Relaxed structures: MgPb3SnS5

In MgPb3SnS5, every S atom was replaced by Se or Te. Each began in the structure of MgPb3SnS5, and the atoms and the lattice relaxed within its symmetry.

MgPb3SnS5 (R3m), relaxed in r2SCAN (VASP):
{"group": "R3m", "cell": {"a": 4.078, "c": 50.81}, "sites": [["Mg", "3a", 0, 0, 0.1997], ["Pb", "3a", 0, 0, 0.596], ["Pb", "3a", 0, 0, 0.8033], ["Pb", "3a", 0, 0, 0.9996], ["S", "3a", 0, 0, 0.1012], ["S", "3a", 0, 0, 0.2978], ["S", "3a", 0, 0, 0.5062], ["S", "3a", 0, 0, 0.7017], ["S", "3a", 0, 0, 0.893], ["Sn", "3a", 0, 0, 0.4015]]}

MgPb3SnS5 (R3m), relaxed in PBEsol (VASP):
{"group": "R3m", "cell": {"a": 4.041, "c": 50.175}, "sites": [["Mg", "3a", 0, 0, 0.1997], ["Pb", "3a", 0, 0, 0.5961], ["Pb", "3a", 0, 0, 0.8032], ["Pb", "3a", 0, 0, 0.9997], ["S", "3a", 0, 0, 0.1012], ["S", "3a", 0, 0, 0.2978], ["S", "3a", 0, 0, 0.5061], ["S", "3a", 0, 0, 0.7018], ["S", "3a", 0, 0, 0.8931], ["Sn", "3a", 0, 0, 0.4014]]}

MgPb3SnS5 (R3m), relaxed in N12 (VASP):
{"group": "R3m", "cell": {"a": 4.048, "c": 50.321}, "sites": [["Mg", "3a", 0, 0, 0.8003], ["Pb", "3a", 0, 0, 0.0004], ["Pb", "3a", 0, 0, 0.1965], ["Pb", "3a", 0, 0, 0.4042], ["S", "3a", 0, 0, 0.1072], ["S", "3a", 0, 0, 0.2983], ["S", "3a", 0, 0, 0.4936], ["S", "3a", 0, 0, 0.7024], ["S", "3a", 0, 0, 0.8986], ["Sn", "3a", 0, 0, 0.5984]]}

MgPb3SnSe5 (R3m), relaxed in PBEsol (VASP):
{"group": "R3m", "cell": {"a": 4.2, "c": 51.865}, "sites": [["Mg", "3a", 0, 0, 0.1997], ["Pb", "3a", 0, 0, 0.5965], ["Pb", "3a", 0, 0, 0.8028], ["Pb", "3a", 0, 0, 0.9998], ["Se", "3a", 0, 0, 0.101], ["Se", "3a", 0, 0, 0.298], ["Se", "3a", 0, 0, 0.5055], ["Se", "3a", 0, 0, 0.7016], ["Se", "3a", 0, 0, 0.8937], ["Sn", "3a", 0, 0, 0.4013]]}

MgPb3SnSe5 (R3m), relaxed in N12 (VASP):
{"group": "R3m", "cell": {"a": 4.214, "c": 52.109}, "sites": [["Mg", "3a", 0, 0, 0.1997], ["Pb", "3a", 0, 0, 0.5963], ["Pb", "3a", 0, 0, 0.8031], ["Pb", "3a", 0, 0, 0.9997], ["Se", "3a", 0, 0, 0.1011], ["Se", "3a", 0, 0, 0.2978], ["Se", "3a", 0, 0, 0.5059], ["Se", "3a", 0, 0, 0.7016], ["Se", "3a", 0, 0, 0.8933], ["Sn", "3a", 0, 0, 0.4014]]}

MgPb3SnTe5 (R3m), relaxed in r2SCAN (VASP):
{"group": "R3m", "cell": {"a": 4.51, "c": 55.619}, "sites": [["Mg", "3a", 0, 0, 0.1997], ["Pb", "3a", 0, 0, 0.5972], ["Pb", "3a", 0, 0, 0.8021], ["Pb", "3a", 0, 0, 0], ["Sn", "3a", 0, 0, 0.4011], ["Te", "3a", 0, 0, 0.1005], ["Te", "3a", 0, 0, 0.2986], ["Te", "3a", 0, 0, 0.5044], ["Te", "3a", 0, 0, 0.7016], ["Te", "3a", 0, 0, 0.8948]]}

MgPb3SnTe5 (R3m), relaxed in N12 (VASP):
{"group": "R3m", "cell": {"a": 4.474, "c": 55.071}, "sites": [["Mg", "3a", 0, 0, 0.8004], ["Pb", "3a", 0, 0, 0.0001], ["Pb", "3a", 0, 0, 0.1977], ["Pb", "3a", 0, 0, 0.4031], ["Sn", "3a", 0, 0, 0.5988], ["Te", "3a", 0, 0, 0.1055], ["Te", "3a", 0, 0, 0.2982], ["Te", "3a", 0, 0, 0.4953], ["Te", "3a", 0, 0, 0.7016], ["Te", "3a", 0, 0, 0.8994]]}

MgPb3SnSe5 (R3m), held on the lattice of MgPb3SnS5, relaxed in r2SCAN (VASP):
{"group": "R3m", "cell": {"a": 4.078, "c": 50.804}, "sites": [["Mg", "3a", 0, 0, 0.1996], ["Pb", "3a", 0, 0, 0.5961], ["Pb", "3a", 0, 0, 0.8031], ["Pb", "3a", 0, 0, 0.9998], ["Se", "3a", 0, 0, 0.1011], ["Se", "3a", 0, 0, 0.2979], ["Se", "3a", 0, 0, 0.506], ["Se", "3a", 0, 0, 0.7019], ["Se", "3a", 0, 0, 0.8932], ["Sn", "3a", 0, 0, 0.4014]]}

MgPb3SnSe5 (R3m), held on the lattice of MgPb3SnS5, relaxed in PBEsol (VASP):
{"group": "R3m", "cell": {"a": 4.041, "c": 50.162}, "sites": [["Mg", "3a", 0, 0, 0.1996], ["Pb", "3a", 0, 0, 0.5962], ["Pb", "3a", 0, 0, 0.803], ["Pb", "3a", 0, 0, 0.9998], ["Se", "3a", 0, 0, 0.1011], ["Se", "3a", 0, 0, 0.2979], ["Se", "3a", 0, 0, 0.506], ["Se", "3a", 0, 0, 0.7019], ["Se", "3a", 0, 0, 0.8932], ["Sn", "3a", 0, 0, 0.4014]]}

MgPb3SnSe5 (R3m), held on the lattice of MgPb3SnS5, relaxed in N12 (VASP):
{"group": "R3m", "cell": {"a": 4.048, "c": 50.317}, "sites": [["Mg", "3a", 0, 0, 0.1996], ["Pb", "3a", 0, 0, 0.5959], ["Pb", "3a", 0, 0, 0.8032], ["Pb", "3a", 0, 0, 0.9998], ["Se", "3a", 0, 0, 0.1011], ["Se", "3a", 0, 0, 0.2978], ["Se", "3a", 0, 0, 0.5062], ["Se", "3a", 0, 0, 0.702], ["Se", "3a", 0, 0, 0.8929], ["Sn", "3a", 0, 0, 0.4015]]}
